Relaxed structures from a DFT study of Si on F's site in YOF (R-3m)

They can include metastable forms and reference structures, such as a clean host or a free molecule. Learned potentials proposed many of the starting structures, and made any amorphous part.

A periodic cell (F21O22SiY22, charge +1), relaxed in HSE06:
66
Lattice="7.5924 -6.5752 0 -7.5924 -2.1917 6.2998 -1.8981 -7.6711 -6.2998" pbc="T T T"
F -0.013 -8.76 -5.641
Y 3.771 -13.156 -4.553
Y 1.855 -9.929 -4.567
Y -1.848 -9.737 -4.601
O -0.03 -10.975 -4.026
O 3.756 -10.989 -4.006
O 1.837 -7.777 -4.008
O -1.89 -7.623 -4.011
O -0.108 -13.196 -2.375
O 1.847 -9.909 -2.264
O -5.693 -9.801 -2.279
O -1.864 -9.83 -2.335
O -3.816 -6.599 -2.302
O 0.003 -6.579 -2.318
O 5.695 -9.976 -2.236
Y -0.052 -11.002 -1.771
Y 3.765 -10.976 -1.764
Y -5.759 -7.644 -1.757
Y -1.892 -7.648 -1.789
Y 5.709 -7.631 -1.81
Y 0.064 -4.4 -1.785
Y -3.778 -10.843 -1.725
Y 1.864 -7.697 -1.748
F 0.046 -2.189 -0.769
F -5.717 -12.076 -0.683
F 1.889 -12.143 -0.702
F -1.884 -12.035 -0.654
F -7.561 -8.726 -0.661
F 3.749 -8.713 -0.678
F 1.872 -5.532 -0.659
F -3.64 -8.719 -0.597
F -0.128 -8.742 -0.608
F -1.885 -5.62 -0.594
F -3.853 -11.031 0.648
F 5.709 -7.591 0.604
F -3.805 -4.313 0.624
F -1.891 -14.28 0.671
F 0.108 -11.048 0.653
F 3.737 -4.401 0.679
F 0.008 -4.272 0.654
F -5.571 -7.722 0.776
F 1.776 -7.683 0.799
Y -1.899 -4.946 1.58
Y -1.891 -12.216 1.75
Y 0.055 -9.056 1.674
Y -3.834 -9.048 1.686
Y -7.569 -8.777 1.714
Y 3.74 -8.644 1.721
Y -5.62 -5.548 1.724
Y 1.855 -5.456 1.702
O -3.435 -6.529 2.203
O -0.356 -6.515 2.202
O -1.879 -10.153 2.273
O 1.994 -9.962 2.281
O -7.533 -6.601 2.271
O 3.743 -6.524 2.281
O -1.908 -2.982 2.257
Si -1.882 -7.419 2.534
O -3.896 -8.827 3.936
O 0.128 -8.814 3.933
O -5.588 -5.582 3.931
O -1.889 -5.206 3.93
Y -5.633 -3.332 4.541
Y -3.658 -6.595 4.561
Y -0.122 -6.594 4.558
F -1.907 -7.604 5.72

A periodic cell (F21O22SiY22, net moment 1 μB), relaxed in HSE06:
66
Lattice="7.5924 -6.5752 0 -7.5924 -2.1917 6.2998 -1.8981 -7.6711 -6.2998" pbc="T T T"
F -0.011 -8.773 -5.592
Y 3.753 -13.153 -4.579
Y 1.885 -9.859 -4.558
Y -1.927 -9.839 -4.569
O -1.94 -7.653 -4.051
O -0.009 -10.972 -4.026
O 3.788 -10.97 -4.022
O 1.883 -7.671 -4
O -0.047 -6.614 -2.373
O -0.062 -13.19 -2.337
O -1.934 -9.864 -2.337
O 1.893 -9.876 -2.344
O 5.698 -9.848 -2.337
O -3.855 -6.607 -2.339
O -5.699 -9.825 -2.224
Y -0.019 -10.99 -1.802
Y 3.759 -10.948 -1.784
Y -1.963 -7.687 -1.822
Y -3.8 -10.918 -1.69
Y 1.833 -7.689 -1.7
Y 5.656 -7.707 -1.724
Y -5.745 -7.648 -1.749
Y -0.041 -4.446 -1.696
F 0.023 -8.976 -0.834
F -2.067 -5.357 -0.828
F -5.72 -12.063 -0.686
F 1.861 -12.064 -0.716
F -1.892 -12.028 -0.692
F -7.633 -8.766 -0.686
F 3.815 -8.821 -0.72
F 2.02 -5.451 -0.714
F -0.015 -2.168 -0.702
F -3.689 -8.712 -0.599
Si -0.417 -6.824 0.51
F -1.929 -14.235 0.648
F -3.826 -10.967 0.689
F 0.021 -11.04 0.744
F 2.007 -7.875 0.735
F -5.706 -7.688 0.675
F 5.651 -7.67 0.678
F -3.875 -4.374 0.727
F 3.804 -4.371 0.698
F -0.085 -4.192 0.747
Y -1.915 -12.099 1.741
Y -7.608 -8.776 1.72
Y 1.886 -5.468 1.672
Y 0.04 -9.046 1.847
Y -3.828 -8.803 1.776
Y 3.772 -8.745 1.791
Y -5.727 -5.551 1.783
Y -2.118 -5.31 1.835
O -1.929 -9.885 2.277
O -7.617 -6.615 2.309
O -3.819 -6.613 2.31
O -0.053 -6.603 2.268
O 3.751 -6.561 2.282
O 1.955 -9.966 2.401
O -1.955 -3.199 2.356
O -3.812 -8.802 4.013
O -0.008 -8.795 4.032
O -5.724 -5.535 4.036
O -1.918 -5.443 4.039
Y -3.81 -6.607 4.58
Y -0.029 -6.594 4.565
Y -5.69 -3.333 4.621
F -1.919 -7.674 5.592

A periodic cell (F21O22SiY22, charge -1), relaxed in HSE06:
66
Lattice="7.5924 -6.5752 0 -7.5924 -2.1917 6.2998 -1.8981 -7.6711 -6.2998" pbc="T T T"
F -0.022 -8.82 -5.594
Y 3.773 -13.156 -4.576
Y -1.896 -9.873 -4.575
Y 1.901 -9.891 -4.551
O -1.966 -7.705 -4.07
O 1.938 -14.224 -3.962
O 3.794 -11.014 -4.05
O 1.855 -7.688 -3.991
O 0.061 -10.98 -3.94
O 5.663 -9.826 -2.455
O -0.09 -13.278 -2.388
O 1.989 -9.899 -2.372
O -5.694 -9.856 -2.256
O -1.879 -9.902 -2.295
O -0.121 -6.697 -2.344
O -3.768 -6.54 -2.243
Y 0.025 -11.066 -1.794
Y -2.008 -7.773 -1.816
Y 5.662 -7.705 -1.783
Y -3.806 -10.972 -1.702
Y 3.807 -10.904 -1.735
Y -5.739 -7.675 -1.744
Y 1.81 -7.72 -1.664
Y -0.103 -4.453 -1.598
F 1.793 -12.131 -0.756
F 2.048 -5.556 -0.774
F -0.064 -2.081 -0.757
F -5.734 -12.066 -0.697
F -1.893 -12.07 -0.735
F -7.624 -8.809 -0.695
F 3.756 -8.784 -0.689
F 0.417 -9.273 -0.606
F -3.763 -8.773 -0.642
F -1.971 -4.135 -0.233
Si -0.529 -6.754 0.288
F -1.922 -14.268 0.608
F 0.45 -4.054 0.603
F -3.83 -10.996 0.678
F -5.733 -7.706 0.679
F 5.635 -7.686 0.672
F -4.08 -4.458 0.75
F 3.771 -4.406 0.679
F -0.025 -11.153 0.829
F 2.071 -7.729 0.861
Y 1.871 -5.507 1.644
Y -1.918 -12.122 1.702
Y 0.024 -8.961 1.706
Y -7.632 -8.811 1.741
Y -3.859 -8.817 1.771
Y 3.801 -8.758 1.783
Y -5.796 -5.571 1.835
Y -2.185 -5.323 1.757
O -1.935 -9.842 2.203
O -0.21 -6.543 2.158
O -3.865 -6.641 2.319
O 1.918 -9.94 2.385
O -7.648 -6.697 2.354
O -1.899 -3.225 2.363
O -3.806 -8.831 3.985
O -0.032 -8.751 3.96
O -1.964 -5.463 4.034
O -5.763 -5.539 4.065
Y -0.084 -6.609 4.492
Y -3.836 -6.625 4.57
Y -5.729 -3.317 4.582
F -1.938 -7.692 5.592

A periodic cell (F21O22SiY22, charge -2, net moment 1 μB), relaxed in HSE06:
66
Lattice="7.5924 -6.5752 0 -7.5924 -2.1917 6.2998 -1.8981 -7.6711 -6.2998" pbc="T T T"
F 0.052 -8.82 -5.684
Y 3.76 -13.148 -4.658
Y -1.88 -9.893 -4.626
Y 1.936 -9.868 -4.603
O -1.885 -7.644 -4.302
O 0.003 -10.957 -4.028
O 3.842 -11.026 -4.044
O 1.857 -7.706 -4.024
O 1.974 -9.908 -2.443
O -1.853 -9.775 -2.389
O -3.811 -6.613 -2.408
O 0.058 -6.604 -2.395
O 5.687 -9.842 -2.31
O 0.08 -13.106 -2.235
O 3.784 -6.598 -2.221
Y -1.874 -7.563 -2.08
Y 3.811 -10.983 -1.788
Y -3.775 -10.907 -1.762
Y -5.66 -7.687 -1.757
Y 5.713 -7.672 -1.754
Y 0.04 -10.917 -1.739
Y 1.898 -7.717 -1.74
Y -0.007 -4.401 -1.736
F -1.892 -5.372 -0.893
F -1.903 -11.966 -0.791
F -5.641 -12.02 -0.729
F 1.985 -12.007 -0.7
F -7.526 -8.768 -0.702
F 3.748 -8.836 -0.714
F 1.87 -5.484 -0.693
F -0.038 -2.21 -0.681
F -4.383 -9.116 -0.553
F 0.647 -9.134 -0.53
Si -1.878 -7.799 0.432
F -1.822 -14.144 0.622
F 5.622 -7.692 0.632
F -0.023 -11.135 0.709
F -5.758 -7.564 0.731
F -3.72 -4.408 0.716
F -0.019 -4.402 0.695
F 3.786 -4.364 0.662
F -3.74 -11.061 0.784
F 1.988 -7.584 0.772
Y 3.805 -8.786 1.702
Y -7.53 -8.738 1.654
Y -1.874 -12.028 1.757
Y -3.838 -8.762 1.807
Y 0.093 -8.721 1.815
Y -5.704 -5.481 1.762
Y -1.902 -5.524 1.822
Y 1.915 -5.471 1.776
O 1.938 -9.916 2.285
O 3.818 -6.552 2.279
O -1.861 -3.229 2.31
O -1.855 -9.912 2.38
O -7.594 -6.599 2.353
O -3.911 -6.536 2.436
O 0.128 -6.497 2.442
O -3.847 -2.206 3.875
O -1.899 -5.472 4.046
O 0.045 -8.752 4.082
O -5.734 -5.451 4.073
Y -5.662 -3.285 4.545
Y -3.821 -6.566 4.577
Y 0.035 -6.53 4.59
F -1.883 -7.643 5.609

A periodic cell (F21O22SiY22, charge -3), relaxed in HSE06:
66
Lattice="7.5924 -6.5752 0 -7.5924 -2.1917 6.2998 -1.8981 -7.6711 -6.2998" pbc="T T T"
F -0.01 -8.67 -5.673
Y 3.811 -13.117 -4.604
Y -1.87 -9.819 -4.602
Y 1.956 -9.776 -4.567
O 3.838 -10.984 -4.146
O 0.011 -10.839 -4.085
O 1.927 -14.163 -3.957
O -1.92 -7.65 -4.035
O 1.669 -7.651 -3.925
O 1.896 -9.932 -2.415
O -1.857 -9.831 -2.386
O -3.757 -6.446 -2.389
O -5.727 -9.811 -2.318
O -0.002 -12.972 -2.235
O 5.86 -9.905 -2.2
O 0.005 -6.703 -2.113
O 3.713 -6.389 -2.139
Y 3.842 -10.833 -1.869
Y 5.596 -7.661 -1.859
Y -5.71 -7.551 -1.759
Y -3.774 -10.84 -1.748
Y 1.994 -7.764 -1.741
Y -1.974 -7.635 -1.734
Y 0.052 -4.435 -1.685
Y 0.002 -10.813 -1.573
F -3.936 -8.599 -0.955
F -2.171 -12.083 -0.661
F 2.142 -12.042 -0.708
F 3.844 -8.754 -0.656
F -7.594 -8.676 -0.738
F 0.028 -2.119 -0.682
F -1.921 -5.583 -0.602
F 1.883 -5.261 -0.594
F 1.218 -9.369 -0.203
F -4.306 -10.732 0.44
F 0.031 -11.769 0.458
F 5.67 -7.615 0.63
F -1.85 -14.224 0.668
Si -1.641 -9.153 0.74
F -5.749 -7.678 0.694
F 2.122 -7.35 0.679
F -3.695 -4.313 0.704
F -0.067 -4.306 0.701
F 3.844 -4.343 0.683
Y -5.713 -5.492 1.726
Y -1.937 -11.94 1.765
Y -7.66 -8.737 1.779
Y 3.875 -8.743 1.756
Y -1.921 -5.488 1.753
Y 1.964 -5.283 1.784
Y -4.021 -8.804 1.873
Y 0.503 -8.437 1.85
O 2.037 -9.914 2.33
O -3.831 -6.531 2.27
O 0.088 -6.345 2.346
O -1.877 -3.213 2.294
O -7.577 -6.675 2.435
O -3.403 -10.696 2.934
O 0.025 -8.705 3.995
O -5.736 -5.447 3.976
O -1.935 -5.419 3.965
Y -3.822 -6.47 4.548
Y -0.013 -6.474 4.588
Y -5.697 -3.27 4.567
F -3.926 -4.419 5.541
F -1.854 -7.595 5.579

A periodic cell (F21O22SiY22, charge -4, net moment 1 μB), relaxed in HSE06:
66
Lattice="7.5924 -6.5752 0 -7.5924 -2.1917 6.2998 -1.8981 -7.6711 -6.2998" pbc="T T T"
F 0.043 -8.863 -5.652
Y 3.786 -13.143 -4.556
Y -1.849 -9.946 -4.563
Y 1.897 -9.845 -4.5
O -1.876 -7.638 -4.278
O 3.82 -10.86 -4.122
O 0.148 -11.077 -3.99
O 1.898 -7.688 -3.948
F -3.69 -8.754 -2.766
O -1.773 -10.223 -2.359
O 5.701 -9.825 -2.371
O -3.912 -6.303 -2.444
O 0.028 -6.477 -2.31
O 0.066 -13.228 -2.229
O 2.048 -9.919 -2.241
O -5.763 -9.903 -2.136
Y -1.558 -8.025 -2.111
O 3.776 -6.578 -2.117
Y 0.139 -11.033 -1.76
Y -3.756 -10.924 -1.738
Y 1.85 -7.72 -1.713
Y 5.669 -7.671 -1.682
Y -5.448 -7.646 -1.709
Y -0.049 -4.372 -1.68
Y 3.894 -10.946 -1.641
F 0.174 -8.917 -0.705
F 1.884 -5.506 -0.663
F -5.678 -12.113 -0.613
F -1.876 -12.085 -0.629
F 1.866 -12.102 -0.569
F -7.705 -8.818 -0.626
F 3.787 -8.768 -0.605
F -0.089 -2.137 -0.633
F -1.849 -4.517 -0.308
Si -2.504 -7.504 0.143
F -3.852 -10.813 0.628
F -1.885 -14.186 0.699
F -5.75 -7.794 0.685
F 1.84 -7.674 0.722
F 5.629 -7.686 0.706
F 3.808 -4.456 0.725
F -0.036 -10.923 0.751
F -3.993 -4.326 0.827
F 0.242 -4.317 0.753
Y -1.912 -12.019 1.727
Y -7.561 -8.776 1.722
Y -0.226 -8.67 1.682
Y -2.01 -5.505 1.811
Y 1.908 -5.541 1.804
Y -5.745 -5.415 1.846
Y 3.804 -8.764 1.859
Y -3.855 -8.747 1.953
O -7.593 -6.561 2.307
O 3.757 -6.604 2.3
O -1.933 -3.329 2.303
O -1.962 -9.882 2.408
O 1.845 -9.814 2.382
O -0.024 -6.515 2.366
O -3.998 -6.493 2.58
O -0.085 -8.728 4.027
O -1.915 -5.467 4.111
O -5.814 -5.409 4.152
Y -0.003 -6.558 4.597
Y -5.78 -3.228 4.591
Y -3.847 -6.532 4.697
F -1.885 -7.652 5.652

A periodic cell (F21O22SiY22, charge -5), relaxed in HSE06:
66
Lattice="7.5924 -6.5752 0 -7.5924 -2.1917 6.2998 -1.8981 -7.6711 -6.2998" pbc="T T T"
F -0.012 -8.676 -5.656
Y 3.862 -13.09 -4.626
Y -1.874 -9.831 -4.61
Y 1.922 -9.796 -4.583
O 3.813 -10.959 -4.162
O -0.001 -10.855 -4.079
O 2.042 -14.095 -3.994
O -1.895 -7.668 -4.019
O 1.694 -7.648 -3.915
O 1.897 -9.901 -2.416
O -1.863 -9.832 -2.384
O -3.696 -6.412 -2.406
O -0.011 -12.873 -2.193
O 5.823 -9.957 -2.153
O -5.599 -9.853 -2.238
O 0.009 -6.697 -2.113
Y 5.601 -7.689 -1.874
Y 1.777 -14.201 -1.811
Y 3.819 -10.851 -1.849
Y -3.732 -10.872 -1.727
Y 2.007 -7.741 -1.742
Y -1.979 -7.637 -1.728
Y 0.069 -4.408 -1.668
Y 0.012 -10.769 -1.55
F -3.941 -8.489 -0.878
F 2.168 -12.077 -0.715
F 3.839 -8.7 -0.669
F 0.046 -2.124 -0.7
F -2.237 -12.174 -0.604
F -7.592 -8.703 -0.624
F 1.877 -5.281 -0.606
F -1.888 -5.661 -0.545
F 1.291 -9.41 -0.161
F 0.031 -11.889 0.398
F -4.413 -10.682 0.413
F 5.706 -7.598 0.614
F 2.119 -7.334 0.63
F -3.666 -4.266 0.628
F -1.825 -14.26 0.697
Si -1.603 -9.276 0.687
F -5.777 -7.691 0.738
F -0.081 -4.265 0.674
F 3.81 -4.33 0.683
Y -5.74 -5.506 1.726
Y -1.918 -11.963 1.751
Y -3.982 -8.815 1.814
Y -7.646 -8.745 1.813
Y 3.791 -8.655 1.829
Y -1.952 -5.395 1.758
Y 0.519 -8.417 1.871
Y 1.969 -5.373 1.855
O -3.831 -6.523 2.232
O 2.057 -9.978 2.305
O -0.02 -6.301 2.267
O -1.883 -3.181 2.293
O -7.601 -6.672 2.454
O -3.357 -10.682 2.879
O -0.113 -8.745 4.045
O -5.736 -5.46 3.963
O -1.96 -5.398 3.955
O -3.874 -8.574 4.118
Y -3.818 -6.459 4.538
Y 0.078 -6.541 4.511
Y -5.691 -3.151 4.513
F -3.966 -4.434 5.536
F -1.883 -7.532 5.6

A periodic cell (F21O22SiY22, charge +5), relaxed in DD-RSH-CAM:
66
Lattice="7.5924 -6.5752 0 -7.5924 -2.1917 6.2998 -1.8981 -7.6711 -6.2998" pbc="T T T"
F 0.069 -8.936 -5.647
Y 3.773 -13.16 -4.476
Y 1.865 -9.916 -4.496
Y -1.838 -9.819 -4.52
O -0.014 -11.023 -3.967
O 3.78 -10.982 -3.987
O -1.888 -7.656 -4.002
O 1.793 -7.74 -3.967
O -0.137 -13.253 -2.356
O 5.662 -9.707 -2.399
O 1.861 -9.882 -2.268
O -1.856 -9.81 -2.296
O -3.823 -6.568 -2.253
O 0.002 -6.517 -2.306
O -5.642 -9.801 -2.222
Y -0.026 -10.99 -1.779
Y 3.752 -10.931 -1.766
Y -1.881 -7.614 -1.811
Y 0.037 -4.343 -1.811
Y -3.727 -10.76 -1.665
Y 1.864 -7.676 -1.743
Y -5.717 -7.621 -1.746
Y 5.623 -7.681 -1.544
Y -1.825 -14.247 -1.4
F 0.096 -1.998 -0.987
F -5.458 -12.139 -0.833
F -1.906 -5.395 -0.777
F -2.048 -12.087 -0.733
F 1.793 -12.077 -0.686
F -7.711 -8.948 -0.691
F -0.034 -8.722 -0.706
F 1.88 -5.51 -0.652
F 3.784 -8.773 -0.646
F -3.682 -8.716 -0.629
F -0.008 -4.214 0.611
F -0.08 -10.989 0.72
F 5.734 -7.805 0.723
F -5.711 -7.655 0.733
F 1.95 -7.679 0.749
F -3.878 -4.397 0.722
F 3.718 -4.369 0.719
F -1.873 -14.208 0.802
F -3.744 -10.942 0.794
Y -1.912 -5.125 1.425
Y 0.266 -8.926 1.474
Y -4.027 -8.88 1.639
Y -1.947 -12.142 1.74
O -0.508 -6.827 1.685
Y -5.761 -5.488 1.693
Y 1.919 -5.468 1.703
Y -7.608 -8.781 1.777
Y 3.822 -8.71 1.814
O -1.888 -9.071 1.976
O -3.148 -6.903 2.002
O -7.598 -6.541 2.286
O 3.774 -6.548 2.314
O 1.93 -9.911 2.414
O -1.884 -3.253 2.429
Si -1.666 -7.508 2.703
O -0.536 -8.34 3.729
O -1.796 -6.15 3.769
O -5.508 -5.628 3.896
O -3.775 -8.776 3.982
Y -5.444 -3.445 4.63
Y -3.801 -6.703 4.758
F -1.935 -7.733 5.852

A periodic cell (F21O22SiY22, charge +4, net moment 1 μB), relaxed in DD-RSH-CAM:
66
Lattice="7.5924 -6.5752 0 -7.5924 -2.1917 6.2998 -1.8981 -7.6711 -6.2998" pbc="T T T"
F 0.056 -8.942 -5.696
Y -1.859 -9.814 -4.569
Y 3.795 -13.146 -4.504
Y 1.873 -9.911 -4.528
O -0.001 -10.997 -4.006
O 3.788 -10.968 -3.987
O 1.749 -7.761 -3.992
O -1.882 -7.656 -4.022
O -0.085 -13.218 -2.384
O 5.649 -9.714 -2.363
O 1.856 -9.897 -2.278
O -1.87 -9.829 -2.344
O 3.607 -6.706 -2.257
O -3.811 -6.575 -2.268
O -0.028 -6.52 -2.291
O -5.626 -9.803 -2.235
Y -0.02 -10.985 -1.802
Y 3.76 -10.923 -1.764
Y -5.695 -7.629 -1.753
Y -1.896 -7.632 -1.817
Y 0.035 -4.335 -1.791
Y -3.726 -10.823 -1.724
Y 1.791 -7.713 -1.718
Y 5.587 -7.595 -1.663
Y -1.752 -14.18 -1.381
F 0.076 -2.002 -0.999
F -1.921 -5.411 -0.761
F 1.802 -12.097 -0.699
F -1.973 -12.021 -0.689
F -0.089 -8.782 -0.69
F -7.625 -8.87 -0.645
F 3.764 -8.803 -0.602
F -3.629 -8.735 -0.588
F 1.866 -5.466 -0.647
F -0.04 -11.01 0.727
F 5.729 -7.73 0.67
F -3.884 -4.446 0.707
F 3.762 -4.375 0.681
F -0.017 -4.277 0.658
F -1.857 -14.167 0.822
F -3.787 -10.961 0.776
F -5.681 -7.66 0.756
F 1.87 -7.644 0.781
Y 0.214 -8.958 1.526
Y -1.948 -5.173 1.465
O -0.78 -7.009 1.561
Y -4.027 -8.915 1.715
Y -5.73 -5.513 1.711
Y 1.995 -5.421 1.662
Y -1.942 -12.074 1.78
Y -7.609 -8.758 1.785
Y 3.82 -8.696 1.77
O -1.915 -9.311 2.22
O -3.294 -6.88 2.202
O -7.599 -6.53 2.309
O 3.799 -6.539 2.293
O 1.961 -9.922 2.381
O -1.909 -3.217 2.357
Si -1.673 -7.513 2.877
O -0.272 -8.26 3.697
O -1.596 -5.904 3.705
O -5.524 -5.611 3.905
Y -3.749 -6.753 4.623
Y -5.461 -3.43 4.598
F -3.567 -4.482 5.418
F -1.866 -7.656 5.814

A periodic cell (F21O22SiY22, charge +3), relaxed in DD-RSH-CAM:
66
Lattice="7.5924 -6.5752 0 -7.5924 -2.1917 6.2998 -1.8981 -7.6711 -6.2998" pbc="T T T"
F 0.033 -8.806 -5.656
Y -1.851 -9.779 -4.628
Y 3.789 -13.158 -4.523
Y 1.848 -9.898 -4.548
O -0.03 -11.002 -4.009
O 3.753 -10.957 -4.021
O 1.846 -7.758 -3.978
O -1.872 -7.656 -4.03
O -0.134 -13.259 -2.371
O -1.9 -9.875 -2.354
O 1.8 -9.893 -2.262
O -5.638 -9.845 -2.268
O 5.662 -9.821 -2.317
O -3.806 -6.579 -2.303
O 0.004 -6.554 -2.319
O 3.647 -6.605 -2.283
Y -0.069 -11.012 -1.774
Y -3.766 -10.937 -1.776
Y 3.742 -10.917 -1.809
Y -5.679 -7.668 -1.752
Y -1.899 -7.676 -1.849
Y 0.011 -4.346 -1.846
Y 1.827 -7.716 -1.707
Y -1.765 -14.365 -1.45
F -1.889 -5.504 -0.802
F 0.085 -2.223 -0.801
F -5.622 -12.172 -0.741
F 1.815 -12.156 -0.74
F -1.955 -12.109 -0.702
F 3.728 -8.737 -0.66
F -7.483 -8.709 -0.583
F -3.608 -8.715 -0.587
F -0.212 -8.67 -0.55
F 1.848 -5.504 -0.626
F 5.718 -7.62 0.612
F -3.868 -4.391 0.582
F 0.034 -4.308 0.628
F -3.852 -10.98 0.657
F 0.053 -10.981 0.655
F 3.707 -4.423 0.737
F -1.858 -14.249 0.758
F -5.568 -7.663 0.834
F 1.805 -7.656 0.82
Y -1.909 -4.999 1.314
Y -5.732 -5.499 1.645
Y -1.933 -12.064 1.743
Y -3.893 -8.969 1.732
Y 0.115 -8.955 1.743
Y 3.773 -8.661 1.713
Y 1.886 -5.472 1.732
Y -7.554 -8.768 1.766
O -3.197 -6.76 1.975
O -0.538 -6.728 1.955
O -1.883 -9.879 2.196
O -1.91 -3.118 2.237
O 1.987 -9.95 2.286
O -7.592 -6.538 2.254
O 3.769 -6.541 2.306
Si -1.859 -7.034 2.948
O -1.864 -5.54 3.767
O -5.549 -5.631 3.871
O 0.221 -8.776 4.03
Y -1.882 -9.736 4.492
Y -5.583 -3.379 4.546
Y -3.904 -6.703 4.805
F -1.9 -7.569 5.779

A periodic cell (F21O22SiY22, charge +2, net moment 1 μB), relaxed in DD-RSH-CAM:
66
Lattice="7.5924 -6.5752 0 -7.5924 -2.1917 6.2998 -1.8981 -7.6711 -6.2998" pbc="T T T"
F 0.005 -8.762 -5.646
Y 3.78 -13.166 -4.555
Y 1.86 -9.91 -4.559
Y -1.844 -9.746 -4.616
O -0.018 -10.98 -4.029
O 3.749 -10.991 -4.009
O 1.859 -7.766 -3.994
O -1.877 -7.63 -4.029
O -0.12 -13.213 -2.391
O -1.871 -9.857 -2.355
O 1.826 -9.894 -2.257
O -5.673 -9.815 -2.27
O -3.814 -6.603 -2.311
O 0.012 -6.572 -2.327
O 5.679 -9.963 -2.242
Y -0.056 -11.002 -1.775
Y 3.744 -10.972 -1.778
Y -5.733 -7.651 -1.763
Y -1.893 -7.664 -1.832
Y 5.704 -7.646 -1.801
Y 0.051 -4.39 -1.809
Y -3.771 -10.902 -1.744
Y 1.863 -7.696 -1.733
F 0.064 -2.203 -0.792
F 1.866 -12.154 -0.724
F -5.702 -12.105 -0.703
F -1.898 -12.061 -0.669
F 3.746 -8.713 -0.672
F 1.876 -5.503 -0.659
F -7.544 -8.698 -0.646
F -3.571 -8.731 -0.565
F -0.196 -8.695 -0.559
F -1.892 -5.628 -0.634
F -3.859 -11.018 0.647
F 0.106 -11.012 0.647
F 5.718 -7.601 0.599
F -3.833 -4.332 0.614
F 0.016 -4.283 0.645
F -1.884 -14.271 0.678
F 3.732 -4.403 0.681
F -5.553 -7.702 0.797
F 1.775 -7.664 0.811
Y -1.905 -4.936 1.493
Y -3.836 -9.028 1.716
Y 0.058 -9.018 1.718
Y -7.55 -8.778 1.723
Y 3.739 -8.645 1.719
Y -5.672 -5.523 1.687
Y 1.88 -5.449 1.696
Y -1.91 -12.187 1.753
O -3.342 -6.596 2.131
O -0.451 -6.589 2.118
O -1.878 -10.119 2.263
O 1.974 -9.948 2.29
O -7.552 -6.585 2.259
O 3.751 -6.525 2.282
O -1.913 -3.007 2.255
Si -1.889 -7.288 2.692
O -5.573 -5.596 3.898
O -1.885 -5.341 3.877
O -3.899 -8.802 3.975
O 0.137 -8.782 3.981
Y -5.627 -3.335 4.543
Y -3.761 -6.606 4.66
Y -0.02 -6.604 4.67
F -1.908 -7.592 5.725

A periodic cell (F21O22SiY22, charge +1), relaxed in DD-RSH-CAM:
66
Lattice="7.5924 -6.5752 0 -7.5924 -2.1917 6.2998 -1.8981 -7.6711 -6.2998" pbc="T T T"
F -0.025 -8.759 -5.639
Y 3.773 -13.161 -4.556
Y 1.853 -9.932 -4.571
Y -1.851 -9.733 -4.607
O -0.031 -10.974 -4.028
O 3.754 -10.996 -4.009
O 1.837 -7.784 -4.009
O -1.888 -7.622 -4.011
O -0.104 -13.195 -2.386
O 1.844 -9.914 -2.269
O -5.698 -9.8 -2.285
O -1.861 -9.83 -2.341
O -3.812 -6.599 -2.303
O 0.003 -6.58 -2.322
O 5.691 -9.991 -2.237
Y -0.054 -11.004 -1.773
Y 3.759 -10.975 -1.768
Y -1.891 -7.652 -1.792
Y 1.863 -7.703 -1.751
Y -5.76 -7.645 -1.763
Y 0.065 -4.399 -1.789
Y -3.778 -10.838 -1.722
F 0.051 -2.194 -0.779
F 1.889 -12.155 -0.704
F -5.732 -12.072 -0.677
F -7.546 -8.716 -0.652
F 3.738 -8.71 -0.673
F 1.856 -5.54 -0.651
F -1.871 -12.031 -0.647
F -0.117 -8.751 -0.609
F -3.642 -8.735 -0.598
F -1.885 -5.618 -0.595
F -3.858 -11.028 0.648
F 5.711 -7.581 0.593
F -3.802 -4.318 0.619
F -1.888 -14.279 0.671
F 0.121 -11.044 0.655
F 3.732 -4.4 0.676
F 0.004 -4.269 0.658
F -5.554 -7.716 0.8
F 1.765 -7.68 0.825
Y -1.899 -4.931 1.576
Y -3.832 -9.06 1.688
Y 0.059 -9.067 1.678
Y -7.565 -8.782 1.711
Y 3.734 -8.641 1.716
Y -5.624 -5.549 1.723
Y 1.862 -5.451 1.697
Y -1.892 -12.226 1.752
O -3.398 -6.521 2.217
O -0.394 -6.504 2.216
O -1.876 -10.17 2.277
O 1.996 -9.971 2.281
O -7.534 -6.605 2.27
O 3.745 -6.52 2.279
O -1.912 -2.969 2.255
Si -1.883 -7.4 2.52
O -3.903 -8.83 3.939
O 0.134 -8.814 3.939
O -5.586 -5.591 3.922
O -1.891 -5.196 3.955
Y -1.883 -9.825 4.478
Y -5.634 -3.337 4.54
Y -3.654 -6.586 4.557
Y -0.121 -6.585 4.553
F -1.907 -7.585 5.73
